Relaxed structures: Mg2SnSiN4

In Mg2SnSiN4, one Mg atom in 8 (site 1 of 2) was replaced by Cu or Bi. All runs used one cell of 32 atoms, in which the atoms and the lattice relaxed.

Bi substituting for Mg (site 1 of 2) in Mg2SnSiN4 (I-4), 1 in 8, spin-polarized, relaxed in PBEsol (VASP):
{"group": "I-4", "cell": {"a": 6.813, "c": 17.461}, "sites": [["Bi", "2a", 0, 0, 0], ["Mg", "2b", 0, 0, 0.5], ["Mg", "2c", 0, 0.5, 0.25], ["Mg", "2d", 0, 0.5, 0.75], ["Mg", "8g", 0.2471, 0.7515, 0.6282], ["N", "8g", 0.0008, 0.2827, 0.5563], ["N", "8g", 0.0011, 0.305, 0.0648], ["N", "8g", 0.0022, 0.7802, 0.8054], ["N", "8g", 0.0025, 0.7836, 0.3043], ["Si", "4e", 0, 0, 0.249], ["Si", "4f", 0, 0.5, 0.5001], ["Sn", "8g", 0.2455, 0.2492, 0.6275]]}
